Relaxed structures from a DFT study of B on F's site in YOF (R-3m)

They can include metastable forms and reference structures, such as a clean host or a free molecule. Learned potentials proposed many of the starting structures, and made any amorphous part.

A periodic cell (BF21O22Y22, charge -4), relaxed in r2SCAN:
66
Lattice="7.5924 -6.5752 0 -7.5924 -2.1917 6.2998 -1.8981 -7.6711 -6.2998" pbc="T T T"
F 0.003 -8.799 -5.664
Y 3.827 -13.18 -4.551
Y 1.929 -9.858 -4.581
Y -1.911 -9.862 -4.547
O -1.887 -7.686 -4.108
O 3.825 -10.992 -4.034
O 0.025 -10.941 -4.014
O 1.828 -7.729 -4.011
O 1.973 -9.909 -2.353
O -1.872 -9.914 -2.305
O 5.691 -9.875 -2.303
O -3.81 -6.575 -2.312
O 0.036 -6.551 -2.303
O 0.076 -13.114 -2.236
Y -3.8 -10.968 -1.785
Y 1.914 -7.668 -1.78
Y 5.68 -7.659 -1.76
Y 3.824 -10.987 -1.739
Y 0.023 -10.944 -1.736
Y -5.67 -7.676 -1.723
Y -0.023 -4.394 -1.715
Y -1.882 -7.688 -1.514
F -4 -8.915 -0.813
F 0.249 -8.885 -0.802
F -1.89 -5.25 -0.758
F -1.894 -12.071 -0.698
F -5.705 -12.045 -0.703
F 1.924 -12.031 -0.658
F -7.591 -8.765 -0.681
F 3.789 -8.782 -0.709
F 1.912 -5.463 -0.667
F -0.069 -2.174 -0.655
F -1.877 -14.251 0.676
F -3.8 -11.012 0.669
F -0.024 -10.996 0.655
F -5.732 -7.667 0.673
B -1.902 -7.665 0.711
F 5.643 -7.654 0.67
F 1.948 -7.642 0.676
F -3.806 -4.355 0.671
F 3.816 -4.371 0.693
F 0.043 -4.35 0.694
Y -3.652 -8.673 1.639
Y -0.15 -8.668 1.642
Y -1.893 -12.051 1.734
Y 3.762 -8.792 1.73
Y -1.906 -5.644 1.651
Y -7.589 -8.787 1.754
Y -5.726 -5.455 1.753
Y 1.921 -5.47 1.752
O 1.912 -9.896 2.29
O -7.602 -6.586 2.3
O 3.811 -6.576 2.299
O -1.913 -3.189 2.3
O -1.908 -10.024 2.401
O -3.974 -6.467 2.425
O 0.171 -6.467 2.425
O -3.874 -2.208 3.967
O -3.801 -8.75 4.053
O -0.021 -8.749 4.058
O -1.902 -5.483 4.055
O -5.777 -5.443 4.084
Y -5.745 -3.269 4.528
Y -3.804 -6.564 4.553
Y -0.004 -6.563 4.558
F -1.902 -7.655 5.646

A periodic cell (BF21O22Y22, charge -2, atomic moments summing to 1.4 μB), relaxed in r2SCAN:
66
Lattice="7.5924 -6.5752 0 -7.5924 -2.1917 6.2998 -1.8981 -7.6711 -6.2998" pbc="T T T"
F 0.022 -8.788 -5.651
Y 3.81 -13.167 -4.579
Y -1.903 -9.87 -4.572
Y 1.922 -9.858 -4.576
O -1.891 -7.681 -4.11
O 3.817 -10.986 -4.03
O 0.012 -10.947 -4.016
O 1.863 -7.7 -4
O 0.05 -13.124 -2.252
O -1.876 -9.87 -2.306
O 1.95 -9.897 -2.34
O 5.691 -9.863 -2.294
O -3.788 -6.585 -2.313
O 0.003 -6.575 -2.306
Y -3.801 -10.947 -1.754
Y 1.901 -7.683 -1.755
Y 3.82 -10.977 -1.743
Y 0.024 -10.943 -1.738
Y -5.678 -7.681 -1.735
Y -1.888 -7.683 -1.717
Y 5.687 -7.664 -1.74
Y -0.024 -4.393 -1.724
F -3.94 -8.86 -0.792
F 0.179 -8.852 -0.781
F -1.896 -5.355 -0.766
F -5.687 -12.048 -0.702
F -1.905 -12.047 -0.707
F 1.932 -12.04 -0.666
F -7.582 -8.764 -0.682
F 3.775 -8.778 -0.702
F 1.892 -5.484 -0.678
F -0.043 -2.177 -0.662
F -1.877 -14.236 0.663
F -3.799 -10.975 0.692
F -0.022 -10.979 0.666
F -5.703 -7.672 0.684
B -1.902 -7.672 0.698
F 1.914 -7.657 0.699
F 5.647 -7.674 0.67
F -3.782 -4.366 0.687
F 0.006 -4.369 0.688
F 3.802 -4.371 0.68
Y -1.895 -12.059 1.731
Y -7.578 -8.778 1.728
Y 3.773 -8.783 1.734
Y -3.725 -8.713 1.745
Y -0.076 -8.71 1.742
Y -5.726 -5.461 1.749
Y 1.92 -5.469 1.749
Y -1.907 -5.557 1.762
O 1.897 -9.885 2.294
O -7.6 -6.588 2.297
O 3.808 -6.573 2.293
O -1.902 -3.227 2.312
O -1.9 -9.978 2.356
O -3.926 -6.496 2.373
O 0.117 -6.491 2.371
O -3.797 -8.756 4.039
O -0.011 -8.752 4.043
O -1.903 -5.484 4.039
O -3.85 -2.204 3.979
O -5.751 -5.457 4.062
Y -3.815 -6.565 4.567
Y 0.006 -6.559 4.569
Y -5.719 -3.281 4.551
F -1.899 -7.661 5.639

A periodic cell (BF21O22Y22, atomic moments summing to 1.4 μB), relaxed in r2SCAN:
66
Lattice="7.5924 -6.5752 0 -7.5924 -2.1917 6.2998 -1.8981 -7.6711 -6.2998" pbc="T T T"
F -0.03 -8.789 -5.629
Y 3.817 -13.164 -4.541
Y 1.876 -9.933 -4.532
Y -1.851 -9.781 -4.515
O 0.017 -10.966 -3.967
O 3.789 -10.991 -3.972
O 1.793 -7.787 -3.966
O -1.898 -7.639 -3.962
O 0.037 -13.148 -2.259
O 5.712 -9.857 -2.326
O -1.868 -9.838 -2.251
O -3.797 -6.582 -2.266
O 0.008 -6.57 -2.268
O 1.893 -9.885 -2.217
Y -3.811 -10.952 -1.754
Y 0.059 -4.373 -1.786
Y -0.008 -10.968 -1.698
Y 3.828 -10.968 -1.704
Y -5.681 -7.702 -1.708
Y 1.867 -7.686 -1.692
Y 5.705 -7.694 -1.745
Y -1.934 -7.628 -1.611
F 0.053 -2.214 -0.791
F -5.711 -12.075 -0.704
F -1.924 -12.072 -0.701
F 1.939 -12.09 -0.655
F -3.913 -8.941 -0.744
F -7.608 -8.798 -0.702
F 3.828 -8.762 -0.685
F 1.922 -5.452 -0.694
F -1.767 -5.3 -0.741
F -0.074 -8.703 -0.581
F -0.002 -11.001 0.65
F 5.76 -7.636 0.633
F -1.895 -14.262 0.68
F -3.829 -11.083 0.696
F -5.721 -7.753 0.716
F 1.926 -7.65 0.671
F 3.818 -4.392 0.651
F -3.754 -4.335 0.726
F 0.111 -4.277 0.695
B -2.723 -7.19 0.971
Y -5.686 -5.472 1.648
Y -1.882 -12.112 1.732
Y -3.871 -9.072 1.746
Y 3.766 -8.755 1.718
Y -0.095 -8.712 1.739
Y 1.971 -5.47 1.746
Y -1.648 -5.262 1.714
Y -7.602 -8.791 1.753
O -3.627 -6.682 2.014
O 1.838 -9.866 2.243
O -1.901 -9.948 2.265
O -7.567 -6.582 2.271
O 3.83 -6.577 2.301
O 0.099 -6.519 2.283
O -1.867 -3.136 2.305
O -5.561 -5.534 3.882
O -3.82 -8.792 3.988
O -0.028 -8.747 3.989
O -1.889 -5.469 3.954
O -3.85 -2.221 3.964
Y -3.729 -6.609 4.534
Y -5.699 -3.309 4.506
Y 0.025 -6.573 4.56
F -1.895 -7.647 5.585

A periodic cell (BF21O22Y22, charge +2), relaxed in r2SCAN:
66
Lattice="7.5924 -6.5752 0 -7.5924 -2.1917 6.2998 -1.8981 -7.6711 -6.2998" pbc="T T T"
F -0.015 -8.712 -5.662
Y 1.9 -9.887 -4.565
Y -1.833 -9.723 -4.568
Y 3.838 -13.16 -4.54
O 3.776 -10.991 -3.993
O 0.028 -10.929 -4.039
O 1.858 -7.755 -3.984
O -1.86 -7.62 -3.953
O -0.166 -13.224 -2.482
O 1.896 -9.898 -2.257
O -5.753 -9.824 -2.288
O -1.869 -9.847 -2.286
O -3.789 -6.593 -2.265
O 0.02 -6.574 -2.266
O 5.686 -9.956 -2.207
Y -0.035 -10.986 -1.781
Y -5.731 -7.667 -1.757
Y 0.048 -4.411 -1.768
Y 3.775 -10.992 -1.731
Y -3.803 -10.863 -1.703
Y -1.881 -7.663 -1.672
Y 1.89 -7.691 -1.734
Y 5.705 -7.713 -1.732
F 0.088 -2.254 -0.756
F -5.731 -12.063 -0.699
F -1.878 -12.078 -0.674
F 1.813 -12.146 -0.729
F -3.822 -8.762 -0.669
F 0.004 -8.789 -0.657
F -7.564 -8.653 -0.653
F 1.923 -5.457 -0.691
F 3.757 -8.702 -0.62
F -1.868 -5.55 -0.561
F -1.927 -14.292 0.647
F 5.79 -7.57 0.603
F 3.822 -4.391 0.629
F -3.808 -11.036 0.652
F 0.022 -11.045 0.656
F -3.843 -4.379 0.7
F -5.582 -7.663 0.839
F 1.763 -7.583 0.839
F 0.039 -4.345 0.774
B -1.936 -7.398 1.531
Y -5.761 -5.495 1.645
Y 2 -5.391 1.628
Y -3.796 -9.005 1.699
Y -0.031 -8.987 1.684
Y -7.559 -8.78 1.74
Y 3.699 -8.648 1.737
Y -1.905 -4.939 1.689
Y -1.92 -12.168 1.751
O -3.147 -6.798 1.982
O -0.725 -6.824 1.967
O -1.894 -10.075 2.35
O 1.912 -9.927 2.267
O -7.599 -6.588 2.286
O 3.812 -6.51 2.279
O -1.922 -2.939 2.308
O -5.538 -5.596 3.84
O -1.889 -5.315 3.936
O -3.802 -8.756 3.956
O 0.028 -8.742 3.97
Y -5.676 -3.316 4.53
Y -3.699 -6.582 4.553
Y -0.061 -6.58 4.6
F -1.904 -7.622 5.544

A periodic cell (BF21O22Y22, charge +4), relaxed in r2SCAN:
66
Lattice="7.5924 -6.5752 0 -7.5924 -2.1917 6.2998 -1.8981 -7.6711 -6.2998" pbc="T T T"
F -0.039 -8.746 -5.685
Y 1.889 -9.91 -4.557
Y -1.843 -9.796 -4.603
Y 3.796 -13.157 -4.536
O 3.773 -10.997 -4.002
O 0.037 -10.938 -4.047
O 1.738 -7.785 -3.984
O -1.916 -7.651 -4.001
O -0.175 -13.228 -2.503
O 5.672 -9.718 -2.433
O -1.872 -9.844 -2.326
O 3.723 -6.657 -2.302
O -3.821 -6.556 -2.256
O -0.012 -6.577 -2.288
O 1.869 -9.888 -2.234
O -5.658 -9.802 -2.226
Y -0.055 -10.985 -1.811
Y -1.908 -7.653 -1.794
Y -5.747 -7.633 -1.757
Y 0.031 -4.398 -1.805
Y -3.761 -10.897 -1.717
Y 3.783 -10.929 -1.748
Y 1.84 -7.699 -1.701
Y 5.711 -7.647 -1.674
F -1.843 -12.067 -0.672
F 1.674 -12.109 -0.689
F -1.85 -5.448 -0.666
F 1.889 -5.427 -0.708
F 0.048 -2.329 -0.714
F -5.657 -12.062 -0.647
F 3.789 -8.827 -0.576
F -0.129 -8.725 -0.551
F -7.562 -8.648 -0.643
F -3.636 -8.7 -0.542
F -1.965 -14.28 0.64
F 5.749 -7.6 0.601
F 3.839 -4.41 0.623
F -3.858 -4.616 0.692
F -3.699 -10.964 0.785
F -5.608 -7.617 0.807
F 1.844 -7.564 0.776
F 0.043 -4.473 0.827
F -0.099 -10.945 0.891
Y 2.028 -5.377 1.616
Y -1.938 -12.234 1.664
Y -4.104 -8.971 1.698
Y 0.323 -8.922 1.697
Y -7.646 -8.805 1.718
Y -5.81 -5.481 1.651
Y -1.911 -5.098 1.652
Y 3.842 -8.654 1.757
O -1.89 -9.055 2.15
O -0.706 -6.965 2.127
B -1.903 -7.667 2.196
O -3.108 -6.979 2.155
O 2.087 -9.93 2.281
O -7.639 -6.627 2.26
O 3.816 -6.524 2.29
O -1.891 -3.083 2.278
O -5.549 -5.594 3.838
O 0.111 -8.827 3.996
O -1.885 -5.364 3.955
Y -3.735 -6.6 4.59
Y -0.03 -6.602 4.596
Y -5.6 -3.333 4.581
F -1.896 -7.658 5.503

A periodic cell (BF21O22Y22, charge -3, atomic moments summing to 0.7 μB), relaxed in r2SCAN:
66
Lattice="7.5924 -6.5752 0 -7.5924 -2.1917 6.2998 -1.8981 -7.6711 -6.2998" pbc="T T T"
F 0.011 -8.799 -5.658
Y 3.82 -13.177 -4.565
Y -1.908 -9.868 -4.557
Y 1.927 -9.854 -4.58
O -1.89 -7.685 -4.106
O 3.822 -10.991 -4.032
O 0.017 -10.943 -4.012
O 1.84 -7.709 -4.006
O 1.967 -9.903 -2.352
O -1.875 -9.887 -2.292
O 5.689 -9.86 -2.305
O -3.797 -6.582 -2.313
O 0.016 -6.561 -2.303
O 0.073 -13.119 -2.237
Y -3.805 -10.972 -1.779
Y 1.907 -7.675 -1.767
Y 5.681 -7.661 -1.761
Y 3.821 -10.981 -1.741
Y 0.031 -10.948 -1.739
Y -5.668 -7.684 -1.727
Y -0.022 -4.389 -1.717
Y -1.886 -7.68 -1.62
F -3.974 -8.918 -0.801
F 0.222 -8.89 -0.791
F -1.89 -5.307 -0.766
F -1.902 -12.059 -0.705
F -5.693 -12.047 -0.703
F 1.931 -12.031 -0.661
F -7.587 -8.767 -0.679
F 3.782 -8.783 -0.708
F 1.902 -5.473 -0.674
F -0.065 -2.175 -0.655
F -1.878 -14.242 0.673
F -3.799 -10.997 0.684
F -0.027 -10.988 0.66
F -5.719 -7.667 0.676
F 5.643 -7.664 0.665
B -1.908 -7.641 0.712
F 1.935 -7.647 0.684
F -3.792 -4.366 0.679
F 0.029 -4.367 0.693
F 3.81 -4.371 0.692
Y -1.896 -12.05 1.73
Y -7.589 -8.782 1.743
Y 3.774 -8.792 1.727
Y -3.709 -8.666 1.69
Y -0.095 -8.667 1.693
Y -1.909 -5.626 1.688
Y -5.731 -5.45 1.753
Y 1.927 -5.468 1.754
O -1.903 -9.979 2.347
O 1.909 -9.885 2.29
O -7.602 -6.586 2.301
O 3.814 -6.577 2.298
O -1.903 -3.219 2.302
O -3.976 -6.482 2.426
O 0.167 -6.484 2.419
O -3.798 -8.754 4.042
O -0.02 -8.751 4.048
O -1.902 -5.498 4.037
O -3.862 -2.21 3.968
O -5.773 -5.44 4.082
Y -5.734 -3.272 4.541
Y -3.816 -6.561 4.569
Y 0.007 -6.56 4.57
F -1.902 -7.657 5.639

A periodic cell (BF21O22Y22, charge -1, atomic moments summing to 0.6 μB), relaxed in r2SCAN:
66
Lattice="7.5924 -6.5752 0 -7.5924 -2.1917 6.2998 -1.8981 -7.6711 -6.2998" pbc="T T T"
F -0.04 -8.797 -5.642
Y 3.819 -13.166 -4.535
Y 1.878 -9.921 -4.545
Y -1.869 -9.778 -4.5
O 0.016 -10.953 -3.966
O 3.794 -10.986 -3.978
O 1.763 -7.775 -3.978
O -1.905 -7.642 -3.96
O 0.048 -13.138 -2.258
O 5.717 -9.847 -2.337
O -3.809 -6.575 -2.257
O -1.88 -9.851 -2.24
O 1.902 -9.875 -2.235
O -0.002 -6.568 -2.24
Y -3.822 -10.961 -1.77
Y 0.058 -4.373 -1.782
Y -0.005 -10.956 -1.699
Y 3.832 -10.963 -1.709
Y -5.686 -7.704 -1.708
Y 1.865 -7.677 -1.709
Y 5.706 -7.697 -1.738
Y -1.973 -7.618 -1.487
F -3.976 -8.962 -0.799
F -1.79 -5.232 -0.769
F 0.04 -2.213 -0.777
F -5.714 -12.074 -0.718
F -1.902 -12.073 -0.69
F 1.928 -12.07 -0.671
F -7.615 -8.797 -0.692
F 3.828 -8.771 -0.682
F 1.94 -5.443 -0.707
F -0.044 -8.736 -0.604
F 5.756 -7.631 0.632
F -1.897 -14.265 0.685
F -3.822 -11.088 0.679
F 0.005 -11.008 0.657
F -5.729 -7.725 0.691
F 1.92 -7.64 0.657
F 3.821 -4.383 0.669
F -3.784 -4.346 0.704
F 0.127 -4.286 0.685
B -2.636 -7.242 0.981
Y -1.873 -12.112 1.731
Y -3.831 -9.052 1.735
Y 3.747 -8.767 1.716
Y -0.14 -8.686 1.722
Y -5.649 -5.492 1.653
Y 1.982 -5.457 1.739
Y -1.633 -5.311 1.722
Y -7.614 -8.795 1.771
O -3.575 -6.699 2.059
O 1.826 -9.873 2.236
O -1.894 -9.968 2.283
O -7.561 -6.588 2.275
O 3.828 -6.581 2.295
O 0.137 -6.512 2.314
O -1.898 -3.117 2.297
O -5.571 -5.526 3.884
O -3.806 -8.811 4.01
O -0.038 -8.743 3.989
O -1.854 -5.477 3.99
O -3.885 -2.228 3.952
Y -3.715 -6.617 4.471
Y -5.715 -3.314 4.496
Y 0.038 -6.572 4.574
F -1.898 -7.646 5.597

A periodic cell (BF21O22Y22, charge +1, atomic moments summing to 0.8 μB), relaxed in r2SCAN:
66
Lattice="7.5924 -6.5752 0 -7.5924 -2.1917 6.2998 -1.8981 -7.6711 -6.2998" pbc="T T T"
F -0.031 -8.784 -5.64
Y 3.817 -13.161 -4.531
Y 1.861 -9.945 -4.526
Y -1.844 -9.776 -4.543
O 0.008 -10.981 -3.978
O 3.784 -10.989 -3.969
O 1.774 -7.801 -3.965
O -1.89 -7.635 -3.978
O 0.009 -13.164 -2.277
O -1.864 -9.833 -2.268
O 5.706 -9.838 -2.334
O 0.008 -6.556 -2.282
O 1.878 -9.887 -2.215
O -3.783 -6.589 -2.238
Y 0.045 -4.371 -1.789
Y -0.016 -10.98 -1.714
Y 3.82 -10.956 -1.715
Y -3.806 -10.935 -1.745
Y -5.692 -7.702 -1.718
Y 1.859 -7.685 -1.688
Y 5.705 -7.679 -1.745
Y -1.891 -7.646 -1.689
F 0.06 -2.22 -0.791
F -5.723 -12.083 -0.683
F -1.921 -12.059 -0.7
F 1.925 -12.104 -0.654
F -3.903 -8.9 -0.724
F -7.587 -8.778 -0.68
F 3.821 -8.771 -0.676
F 1.907 -5.457 -0.676
F -1.81 -5.314 -0.732
F -0.081 -8.685 -0.581
F 5.754 -7.631 0.632
F -1.906 -14.25 0.681
F -3.838 -11.087 0.694
F 0.01 -10.976 0.661
F 1.922 -7.662 0.688
F 3.817 -4.409 0.655
F 0.1 -4.276 0.687
F -5.673 -7.73 0.769
F -3.755 -4.38 0.761
B -2.656 -7.235 0.96
Y -5.736 -5.449 1.641
Y -1.899 -12.098 1.726
Y -3.92 -9.105 1.75
Y -7.604 -8.774 1.735
Y -0.013 -8.755 1.741
Y 3.783 -8.744 1.72
Y 1.946 -5.486 1.744
Y -1.65 -5.206 1.718
O -3.467 -6.767 1.931
O -1.907 -9.883 2.251
O 1.854 -9.872 2.255
O -7.584 -6.562 2.261
O 3.824 -6.574 2.307
O 0.032 -6.546 2.265
O -1.86 -3.117 2.305
O -5.538 -5.56 3.859
O -3.836 -8.773 3.984
O -0.006 -8.753 3.993
O -1.918 -5.456 3.953
O -3.841 -2.22 3.974
Y -5.684 -3.313 4.529
Y -3.741 -6.602 4.63
Y 0.006 -6.577 4.561
F -1.889 -7.651 5.585

A periodic cell (BF21O22Y22, charge +3, atomic moments summing to 0.6 μB), relaxed in r2SCAN:
66
Lattice="7.5924 -6.5752 0 -7.5924 -2.1917 6.2998 -1.8981 -7.6711 -6.2998" pbc="T T T"
F -0.036 -8.742 -5.686
Y 1.885 -9.901 -4.573
Y -1.864 -9.802 -4.623
Y 3.795 -13.148 -4.543
O 0.022 -10.936 -4.059
O 3.777 -10.986 -4.01
O 1.754 -7.769 -4.005
O -1.921 -7.649 -4.018
O -0.182 -13.229 -2.512
O 5.677 -9.709 -2.431
O 1.856 -9.897 -2.253
O -1.875 -9.834 -2.348
O 3.689 -6.685 -2.281
O -0.02 -6.574 -2.31
O -3.833 -6.548 -2.252
O -5.656 -9.795 -2.244
Y -0.071 -10.998 -1.826
Y 3.79 -10.913 -1.759
Y -5.771 -7.627 -1.774
Y -1.917 -7.645 -1.806
Y 0.045 -4.389 -1.812
Y -3.759 -10.883 -1.726
Y 1.823 -7.707 -1.715
Y 5.718 -7.579 -1.731
F 1.658 -12.11 -0.699
F -1.851 -12.048 -0.681
F -1.845 -5.454 -0.688
F 1.876 -5.443 -0.719
F 0.081 -2.339 -0.719
F -5.64 -12.041 -0.647
F 3.749 -8.842 -0.581
F -3.613 -8.705 -0.55
F -0.142 -8.715 -0.569
F -7.556 -8.646 -0.65
F 5.742 -7.642 0.591
F 3.803 -4.386 0.63
F -1.932 -14.251 0.654
F -3.853 -4.631 0.667
F -3.697 -10.959 0.78
F -5.599 -7.617 0.787
F 1.833 -7.568 0.768
F 0.035 -4.479 0.809
F -0.089 -10.944 0.869
Y -5.788 -5.479 1.649
Y 2.011 -5.383 1.603
Y -1.909 -5.165 1.646
Y -1.927 -12.211 1.662
Y -4.054 -8.944 1.691
Y 0.278 -8.903 1.691
Y -7.641 -8.795 1.7
Y 3.843 -8.662 1.735
O -1.886 -9.094 2.207
O -3.128 -6.973 2.192
O -0.68 -6.961 2.178
O 2.078 -9.927 2.259
O -7.622 -6.611 2.259
O 3.812 -6.524 2.272
O -1.9 -3.116 2.261
B -1.897 -7.674 2.568
O -5.527 -5.599 3.835
O 0.158 -8.855 4.015
O -1.884 -5.323 3.968
Y -3.67 -6.644 4.543
Y -0.088 -6.637 4.545
Y -5.58 -3.356 4.567
F -1.895 -7.651 5.69

A periodic cell (BF21O22Y22, charge +2), relaxed in r2SCAN:
66
Lattice="7.5924 -6.5752 0 -7.5924 -2.1917 6.2998 -1.8981 -7.6711 -6.2998" pbc="T T T"
F -0.041 -8.738 -5.688
Y 1.877 -9.898 -4.58
Y -1.878 -9.801 -4.638
Y 3.788 -13.132 -4.52
O 0.007 -10.933 -4.066
O 3.777 -10.971 -4.004
O 1.747 -7.765 -4.018
O -1.931 -7.645 -4.018
O -0.189 -13.228 -2.516
O -1.876 -9.824 -2.36
O 5.684 -9.705 -2.425
O 1.844 -9.906 -2.262
O -5.652 -9.787 -2.252
O 3.647 -6.719 -2.286
O -0.031 -6.571 -2.319
O -3.839 -6.543 -2.235
Y 1.792 -14.196 -1.775
Y -0.083 -11.013 -1.833
Y 3.802 -10.893 -1.76
Y -1.918 -7.639 -1.802
Y 0.056 -4.378 -1.815
Y -3.756 -10.87 -1.731
Y 1.803 -7.716 -1.723
F 1.649 -12.112 -0.7
F -1.861 -12.021 -0.679
F -1.84 -5.452 -0.698
F 1.861 -5.458 -0.72
F 0.117 -2.35 -0.715
F -5.621 -12.02 -0.634
F 3.707 -8.858 -0.573
F -3.607 -8.709 -0.557
F -0.147 -8.721 -0.579
F -7.556 -8.647 -0.646
F 5.737 -7.657 0.584
F -3.844 -4.649 0.648
F 3.784 -4.378 0.644
F -1.92 -14.226 0.679
F -3.701 -10.958 0.785
F -5.598 -7.622 0.771
F 1.83 -7.57 0.764
F 0.028 -4.477 0.803
F -0.07 -10.95 0.859
Y 1.996 -5.387 1.602
Y -1.918 -12.186 1.672
Y -4.03 -8.934 1.696
Y 0.262 -8.9 1.693
Y -7.646 -8.787 1.69
Y 3.847 -8.662 1.722
Y -5.762 -5.486 1.655
Y -1.908 -5.2 1.653
O 2.092 -9.933 2.24
O -1.881 -9.126 2.195
O -3.136 -6.975 2.189
O -0.663 -6.962 2.173
O -1.903 -3.121 2.249
O -7.608 -6.603 2.259
O 3.807 -6.524 2.272
B -1.889 -7.685 2.749
O -5.512 -5.606 3.832
O 0.215 -8.886 4.002
O -1.885 -5.278 3.957
Y -1.867 -9.673 4.521
Y -3.594 -6.695 4.506
Y -0.16 -6.679 4.503
Y -5.554 -3.388 4.554
F -1.889 -7.64 5.797

A periodic cell (BF21O22Y22, charge +2), relaxed in r2SCAN:
66
Lattice="7.5924 -6.5752 0 -7.5924 -2.1917 6.2998 -1.8981 -7.6711 -6.2998" pbc="T T T"
F 0.042 -8.757 -5.628
Y 3.816 -13.136 -4.557
Y -1.867 -9.817 -4.583
Y 1.926 -9.838 -4.561
O 3.795 -10.953 -4.01
O 0.045 -10.931 -4.033
O -1.886 -7.661 -4.043
O 1.899 -7.67 -3.976
O -0.173 -13.232 -2.457
O -1.867 -9.866 -2.309
O 1.89 -9.863 -2.287
O -5.713 -9.815 -2.258
O 5.673 -9.844 -2.255
O -3.794 -6.565 -2.297
O -0.018 -6.606 -2.251
Y -0.011 -10.982 -1.778
Y -1.933 -7.685 -1.8
Y 3.769 -10.953 -1.744
Y -3.773 -10.898 -1.697
Y -5.721 -7.658 -1.741
Y 1.892 -7.679 -1.729
Y 5.697 -7.654 -1.733
Y -0.011 -4.408 -1.714
F 1.827 -12.114 -0.751
F -5.632 -12.066 -0.725
F -3.789 -8.752 -0.691
F 1.893 -5.527 -0.654
F 0.024 -2.22 -0.669
F -1.879 -12.039 -0.645
F 0.031 -8.85 -0.602
F -7.597 -8.713 -0.636
F 3.731 -8.674 -0.631
F -1.919 -5.455 -0.621
F 5.707 -7.617 0.643
F 3.812 -4.368 0.648
F -3.87 -4.313 0.631
F -1.907 -14.234 0.692
F 0.064 -11.096 0.714
F -3.795 -10.942 0.695
F -5.678 -7.694 0.708
F 1.789 -7.64 0.936
B -1.552 -7.478 0.856
F -0.026 -4.443 0.861
O -0.678 -6.963 1.611
Y 2.014 -5.378 1.643
Y -3.816 -8.806 1.733
Y -2.103 -5.112 1.737
Y -1.913 -12.079 1.767
Y 0.194 -9.137 1.771
Y -7.575 -8.778 1.763
Y 3.772 -8.652 1.754
Y -5.687 -5.595 1.759
O -3.736 -6.562 2.241
O -1.857 -9.874 2.263
O -7.611 -6.609 2.344
O 3.817 -6.5 2.291
O -1.938 -3.083 2.32
O 2.036 -10.006 2.356
O -1.789 -5.435 3.92
O -3.781 -8.757 3.99
O 0.071 -8.721 3.965
O -5.672 -5.554 4.036
Y -3.741 -6.577 4.527
Y -5.635 -3.32 4.616
Y -0.011 -6.582 4.726
F -1.892 -7.638 5.591

A periodic cell (BF21O22Y22, charge +1, atomic moments summing to 0.7 μB), relaxed in r2SCAN:
66
Lattice="7.5924 -6.5752 0 -7.5924 -2.1917 6.2998 -1.8981 -7.6711 -6.2998" pbc="T T T"
F -0.02 -8.802 -5.639
Y 3.831 -13.191 -4.521
Y 1.868 -9.963 -4.519
Y -1.843 -9.808 -4.55
O 0.007 -10.994 -3.972
O 3.792 -11.021 -3.96
O 1.79 -7.817 -3.962
O -1.87 -7.664 -3.986
O 0.023 -13.177 -2.259
O -1.873 -9.859 -2.263
O 5.704 -9.86 -2.315
O 0.021 -6.576 -2.274
O 1.899 -9.911 -2.224
O -3.765 -6.625 -2.23
Y 0.045 -4.394 -1.772
Y -3.809 -10.958 -1.734
Y -0.008 -10.99 -1.711
Y 3.827 -10.986 -1.71
Y -5.682 -7.718 -1.718
Y -1.858 -7.684 -1.697
Y 1.874 -7.709 -1.683
Y 5.712 -7.694 -1.739
F 0.073 -2.247 -0.786
F -5.721 -12.101 -0.661
F -1.926 -12.083 -0.698
F 1.934 -12.113 -0.655
F -3.959 -8.923 -0.687
F -7.553 -8.783 -0.656
F 3.816 -8.805 -0.656
F 1.909 -5.464 -0.661
F -1.837 -5.329 -0.711
F -0.015 -8.755 -0.626
F 5.757 -7.665 0.642
F -1.894 -14.272 0.691
F -3.824 -11.109 0.709
F -0.002 -11.004 0.668
F 1.918 -7.666 0.698
F 3.822 -4.433 0.682
F 0.098 -4.309 0.692
F -5.644 -7.697 0.842
F -3.768 -4.44 0.822
B -2.405 -7.399 0.918
Y -5.765 -5.45 1.648
Y -1.904 -12.115 1.743
Y -7.593 -8.788 1.74
Y -0.024 -8.753 1.741
Y 3.786 -8.769 1.731
Y -1.669 -5.242 1.734
Y -3.911 -9.098 1.751
O -3.257 -6.898 1.831
Y 1.944 -5.504 1.765
O -1.9 -9.91 2.283
O 1.842 -9.877 2.255
O -7.594 -6.576 2.282
O 0.049 -6.551 2.314
O 3.831 -6.596 2.317
O -1.853 -3.146 2.315
O -5.51 -5.589 3.845
O -3.835 -8.777 3.99
O 0.005 -8.767 4.013
O -1.941 -5.48 3.964
O -3.842 -2.247 3.973
Y -5.68 -3.331 4.532
Y 0.012 -6.59 4.58
Y -3.741 -6.625 4.679
F -1.882 -7.675 5.613
